Relaxed structures: In3Ga2AlSb6

In In3Ga2AlSb6, one In atom in 6 (site 2 of 2) was replaced by Sn, Tl or Pb. All runs used one cell of 24 atoms, in which the atoms and the lattice relaxed.

In3Ga2AlSb6 (P-4m2), relaxed in LDA+SOC (our DFT code):
{"group": "P-4m2", "cell": {"a": 4.429, "c": 18.777}, "sites": [["Al", "1a", 0, 0, 0], ["Ga", "2e", 0, 0, 0.3336], ["In", "1c", 0.5, 0.5, 0.5], ["In", "2f", 0.5, 0.5, 0.1674], ["Sb", "2g", 0, 0.5, 0.2562], ["Sb", "2g", 0, 0.5, 0.5889], ["Sb", "2g", 0, 0.5, 0.9216]]}

In3Ga2AlSb6 (P-4m2), relaxed in BEEF-vdW (VASP):
{"group": "P-4m2", "cell": {"a": 4.577, "c": 19.434}, "sites": [["Al", "1a", 0, 0, 0], ["Ga", "2e", 0, 0, 0.3331], ["In", "1c", 0.5, 0.5, 0.5], ["In", "2f", 0.5, 0.5, 0.1663], ["Sb", "2g", 0, 0.5, 0.2552], ["Sb", "2g", 0, 0.5, 0.5891], ["Sb", "2g", 0, 0.5, 0.923]]}

In3Ga2AlSb6 (P-4m2), relaxed in r2SCAN+SOC (our DFT code):
{"group": "P-4m2", "cell": {"a": 4.488, "c": 19.076}, "sites": [["Al", "1a", 0, 0, 0], ["Ga", "2e", 0, 0, 0.3335], ["In", "1c", 0.5, 0.5, 0.5], ["In", "2f", 0.5, 0.5, 0.1671], ["Sb", "2g", 0, 0.5, 0.2559], ["Sb", "2g", 0, 0.5, 0.589], ["Sb", "2g", 0, 0.5, 0.9221]]}

In3Ga2AlSb6 (P-4m2), relaxed in HSE06 (our DFT code):
{"group": "P-4m2", "cell": {"a": 4.482, "c": 19.095}, "sites": [["Al", "1a", 0, 0, 0], ["Ga", "2e", 0, 0, 0.3334], ["In", "1c", 0.5, 0.5, 0.5], ["In", "2f", 0.5, 0.5, 0.1669], ["Sb", "2g", 0, 0.5, 0.2556], ["Sb", "2g", 0, 0.5, 0.5888], ["Sb", "2g", 0, 0.5, 0.9221]]}

In3Ga2AlSb6 (P-4m2), relaxed in r2SCAN0 (our DFT code):
{"group": "P-4m2", "cell": {"a": 4.451, "c": 18.991}, "sites": [["Al", "1a", 0, 0, 0], ["Ga", "2e", 0, 0, 0.3336], ["In", "1c", 0.5, 0.5, 0.5], ["In", "2f", 0.5, 0.5, 0.1672], ["Sb", "2g", 0, 0.5, 0.2559], ["Sb", "2g", 0, 0.5, 0.5888], ["Sb", "2g", 0, 0.5, 0.9218]]}

Sn substituting for In (site 2 of 2) in In3Ga2AlSb6 (P-4m2), 1 in 6, relaxed in r2SCAN (our DFT code):
{"group": "I-42m", "cell": {"a": 6.382, "c": 38.286}, "sites": [["Al", "4d", 0, 0.5, 0.25], ["Ga", "8h", 0, 0.5, 0.0842], ["In", "2a", 0, 0, 0], ["In", "4e", 0, 0, 0.167], ["In", "4e", 0, 0, 0.3331], ["Sb", "8i", 0.2476, 0.2476, 0.9547], ["Sb", "8i", 0.2496, 0.2496, 0.1224], ["Sb", "8i", 0.25, 0.25, 0.7887], ["Sn", "2b", 0, 0, 0.5]]}

Sn substituting for In (site 2 of 2) in In3Ga2AlSb6 (P-4m2), 1 in 6, relaxed in PBEsol (VASP):
{"group": "I-42m", "cell": {"a": 6.362, "c": 38.023}, "sites": [["Al", "4d", 0, 0.5, 0.25], ["Ga", "8h", 0, 0.5, 0.0841], ["In", "2a", 0, 0, 0], ["In", "4e", 0, 0, 0.1671], ["In", "4e", 0, 0, 0.3334], ["Sb", "8i", 0.2473, 0.2473, 0.9547], ["Sb", "8i", 0.2489, 0.2489, 0.1223], ["Sb", "8i", 0.2495, 0.2495, 0.2889], ["Sn", "2b", 0, 0, 0.5]]}

Sn substituting for In (site 2 of 2) in In3Ga2AlSb6 (P-4m2), 1 in 6, relaxed in LDA+SOC (our DFT code):
{"group": "I-42m", "cell": {"a": 6.295, "c": 37.601}, "sites": [["Al", "4d", 0, 0.5, 0.25], ["Ga", "8h", 0, 0.5, 0.0841], ["In", "2a", 0, 0, 0], ["In", "4e", 0, 0, 0.1669], ["In", "4e", 0, 0, 0.3334], ["Sb", "8i", 0.2469, 0.2469, 0.9547], ["Sb", "8i", 0.2492, 0.2492, 0.1223], ["Sb", "8i", 0.2497, 0.2497, 0.2889], ["Sn", "2b", 0, 0, 0.5]]}

Sn substituting for In (site 2 of 2) in In3Ga2AlSb6 (P-4m2), 1 in 6, relaxed in BEEF-vdW (VASP):
{"group": "I-42m", "cell": {"a": 6.503, "c": 38.985}, "sites": [["Al", "4d", 0, 0.5, 0.25], ["Ga", "8h", 0, 0.5, 0.0845], ["In", "2a", 0, 0, 0], ["In", "4e", 0, 0, 0.1676], ["In", "4e", 0, 0, 0.3328], ["Sb", "8i", 0.2484, 0.2484, 0.9548], ["Sb", "8i", 0.2491, 0.2491, 0.1229], ["Sb", "8i", 0.2496, 0.2496, 0.2883], ["Sn", "2b", 0, 0, 0.5]]}

Sn substituting for In (site 2 of 2) in In3Ga2AlSb6 (P-4m2), 1 in 6, relaxed in r2SCAN+SOC (our DFT code):
{"group": "I-42m", "cell": {"a": 6.381, "c": 38.297}, "sites": [["Al", "4d", 0, 0.5, 0.25], ["Ga", "8h", 0, 0.5, 0.0843], ["In", "2a", 0, 0, 0], ["In", "4e", 0, 0, 0.1669], ["In", "4e", 0, 0, 0.3329], ["Sb", "8i", 0.2478, 0.2478, 0.9547], ["Sb", "8i", 0.2496, 0.2496, 0.7887], ["Sb", "8i", 0.2499, 0.2499, 0.6225], ["Sn", "2b", 0, 0, 0.5]]}

Tl substituting for In (site 2 of 2) in In3Ga2AlSb6 (P-4m2), 1 in 6, relaxed in r2SCAN (our DFT code):
{"group": "I-42m", "cell": {"a": 6.356, "c": 38.232}, "sites": [["Al", "4d", 0, 0.5, 0.25], ["Ga", "8h", 0, 0.5, 0.0838], ["In", "2a", 0, 0, 0], ["In", "4e", 0, 0, 0.1665], ["In", "4e", 0, 0, 0.333], ["Sb", "8i", 0.2472, 0.2472, 0.9548], ["Sb", "8i", 0.2492, 0.2492, 0.6224], ["Sb", "8i", 0.2494, 0.2494, 0.7888], ["Tl", "2b", 0, 0, 0.5]]}

Tl substituting for In (site 2 of 2) in In3Ga2AlSb6 (P-4m2), 1 in 6, relaxed in PBEsol (VASP):
{"group": "I-42m", "cell": {"a": 6.338, "c": 38.031}, "sites": [["Al", "4d", 0, 0.5, 0.25], ["Ga", "8h", 0, 0.5, 0.0837], ["In", "2a", 0, 0, 0], ["In", "4e", 0, 0, 0.1664], ["In", "4e", 0, 0, 0.3331], ["Sb", "8i", 0.2474, 0.2474, 0.9549], ["Sb", "8i", 0.2491, 0.2491, 0.6224], ["Sb", "8i", 0.2493, 0.2493, 0.789], ["Tl", "2b", 0, 0, 0.5]]}

Tl substituting for In (site 2 of 2) in In3Ga2AlSb6 (P-4m2), 1 in 6, relaxed in LDA+SOC (our DFT code):
{"group": "I-42m", "cell": {"a": 6.27, "c": 37.607}, "sites": [["Al", "4d", 0, 0.5, 0.25], ["Ga", "8h", 0, 0.5, 0.0836], ["In", "2a", 0, 0, 0], ["In", "4e", 0, 0, 0.1663], ["In", "4e", 0, 0, 0.3332], ["Sb", "8i", 0.2479, 0.2479, 0.955], ["Sb", "8i", 0.2493, 0.2493, 0.6222], ["Sb", "8i", 0.2494, 0.2494, 0.7891], ["Tl", "2b", 0, 0, 0.5]]}

Tl substituting for In (site 2 of 2) in In3Ga2AlSb6 (P-4m2), 1 in 6, relaxed in BEEF-vdW (VASP):
{"group": "I-42m", "cell": {"a": 6.483, "c": 38.969}, "sites": [["Al", "4d", 0, 0.5, 0.25], ["Ga", "8h", 0, 0.5, 0.0842], ["In", "2a", 0, 0, 0], ["In", "4e", 0, 0, 0.1669], ["In", "4e", 0, 0, 0.3324], ["Sb", "8i", 0.2467, 0.2467, 0.9546], ["Sb", "8i", 0.2489, 0.2489, 0.623], ["Sb", "8i", 0.2492, 0.2492, 0.7883], ["Tl", "2b", 0, 0, 0.5]]}

Tl substituting for In (site 2 of 2) in In3Ga2AlSb6 (P-4m2), 1 in 6, relaxed in r2SCAN+SOC (our DFT code):
{"group": "I-42m", "cell": {"a": 6.356, "c": 38.258}, "sites": [["Al", "4d", 0, 0.5, 0.25], ["Ga", "8h", 0, 0.5, 0.0837], ["In", "2a", 0, 0, 0], ["In", "4e", 0, 0, 0.1665], ["In", "4e", 0, 0, 0.3331], ["Sb", "8i", 0.2478, 0.2478, 0.9549], ["Sb", "8i", 0.2493, 0.2493, 0.6224], ["Sb", "8i", 0.2495, 0.2495, 0.7888], ["Tl", "2b", 0, 0, 0.5]]}

Tl substituting for In (site 2 of 2) in In3Ga2AlSb6 (P-4m2), 1 in 6, relaxed in HSE06 (our DFT code):
{"group": "I-42m", "cell": {"a": 6.347, "c": 38.257}, "sites": [["Al", "4d", 0, 0.5, 0.25], ["Ga", "8h", 0, 0.5, 0.0837], ["In", "2a", 0, 0, 0], ["In", "4e", 0, 0, 0.1666], ["In", "4e", 0, 0, 0.333], ["Sb", "8i", 0.2476, 0.2476, 0.955], ["Sb", "8i", 0.2493, 0.2493, 0.6226], ["Sb", "8i", 0.2495, 0.2495, 0.7888], ["Tl", "2b", 0, 0, 0.5]]}

Tl substituting for In (site 2 of 2) in In3Ga2AlSb6 (P-4m2), 1 in 6, relaxed in r2SCAN0 (our DFT code):
{"group": "I-42m", "cell": {"a": 6.302, "c": 38.024}, "sites": [["Al", "4d", 0, 0.5, 0.25], ["Ga", "8h", 0, 0.5, 0.0836], ["In", "2a", 0, 0, 0], ["In", "4e", 0, 0, 0.1664], ["In", "4e", 0, 0, 0.3332], ["Sb", "8i", 0.2477, 0.2477, 0.955], ["Sb", "8i", 0.2493, 0.2493, 0.6224], ["Sb", "8i", 0.2495, 0.2495, 0.789], ["Tl", "2b", 0, 0, 0.5]]}

Pb substituting for In (site 2 of 2) in In3Ga2AlSb6 (P-4m2), 1 in 6, relaxed in r2SCAN (our DFT code):
{"group": "I-42m", "cell": {"a": 6.38, "c": 38.492}, "sites": [["Al", "4d", 0, 0.5, 0.25], ["Ga", "8h", 0, 0.5, 0.0853], ["In", "2a", 0, 0, 0], ["In", "4e", 0, 0, 0.1666], ["In", "4e", 0, 0, 0.3316], ["Pb", "2b", 0, 0, 0.5], ["Sb", "8i", 0.2409, 0.2409, 0.9531], ["Sb", "8i", 0.2469, 0.2469, 0.6234], ["Sb", "8i", 0.2478, 0.2478, 0.7885]]}

Pb substituting for In (site 2 of 2) in In3Ga2AlSb6 (P-4m2), 1 in 6, relaxed in PBEsol (VASP):
{"group": "I-42m", "cell": {"a": 6.361, "c": 38.2}, "sites": [["Al", "4d", 0, 0.5, 0.25], ["Ga", "8h", 0, 0.5, 0.0851], ["In", "2a", 0, 0, 0], ["In", "4e", 0, 0, 0.1664], ["In", "4e", 0, 0, 0.3318], ["Pb", "2b", 0, 0, 0.5], ["Sb", "8i", 0.2405, 0.2405, 0.9532], ["Sb", "8i", 0.2471, 0.2471, 0.6233], ["Sb", "8i", 0.2477, 0.2477, 0.7887]]}

Pb substituting for In (site 2 of 2) in In3Ga2AlSb6 (P-4m2), 1 in 6, relaxed in LDA+SOC (our DFT code):
{"group": "I-42m", "cell": {"a": 6.297, "c": 37.755}, "sites": [["Al", "4d", 0, 0.5, 0.25], ["Ga", "8h", 0, 0.5, 0.0849], ["In", "2a", 0, 0, 0], ["In", "4e", 0, 0, 0.1666], ["In", "4e", 0, 0, 0.3322], ["Pb", "2b", 0, 0, 0.5], ["Sb", "8i", 0.2408, 0.2408, 0.9534], ["Sb", "8i", 0.248, 0.248, 0.6231], ["Sb", "8i", 0.2484, 0.2484, 0.7888]]}

Pb substituting for In (site 2 of 2) in In3Ga2AlSb6 (P-4m2), 1 in 6, relaxed in BEEF-vdW (VASP):
{"group": "I-42m", "cell": {"a": 6.505, "c": 39.18}, "sites": [["Al", "4d", 0, 0.5, 0.25], ["Ga", "8h", 0, 0.5, 0.0854], ["In", "2a", 0, 0, 0], ["In", "4e", 0, 0, 0.1671], ["In", "4e", 0, 0, 0.3313], ["Pb", "2b", 0, 0, 0.5], ["Sb", "8i", 0.2418, 0.2418, 0.9532], ["Sb", "8i", 0.2473, 0.2473, 0.6238], ["Sb", "8i", 0.2481, 0.2481, 0.7881]]}

Pb substituting for In (site 2 of 2) in In3Ga2AlSb6 (P-4m2), 1 in 6, relaxed in r2SCAN+SOC (our DFT code):
{"group": "I-42m", "cell": {"a": 6.378, "c": 38.484}, "sites": [["Al", "4d", 0, 0.5, 0.25], ["Ga", "8h", 0, 0.5, 0.0852], ["In", "2a", 0, 0, 0], ["In", "4e", 0, 0, 0.1666], ["In", "4e", 0, 0, 0.3316], ["Pb", "2b", 0, 0, 0.5], ["Sb", "8i", 0.2411, 0.2411, 0.9532], ["Sb", "8i", 0.247, 0.247, 0.6234], ["Sb", "8i", 0.2478, 0.2478, 0.7885]]}

Pb substituting for In (site 2 of 2) in In3Ga2AlSb6 (P-4m2), 1 in 6, relaxed in HSE06 (our DFT code):
{"group": "I-42m", "cell": {"a": 6.373, "c": 38.486}, "sites": [["Al", "4d", 0, 0.5, 0.25], ["Ga", "8h", 0, 0.5, 0.0852], ["In", "2a", 0, 0, 0], ["In", "4e", 0, 0, 0.1668], ["In", "4e", 0, 0, 0.3317], ["Pb", "2b", 0, 0, 0.5], ["Sb", "8i", 0.2411, 0.2411, 0.9534], ["Sb", "8i", 0.2474, 0.2474, 0.6235], ["Sb", "8i", 0.248, 0.248, 0.7885]]}
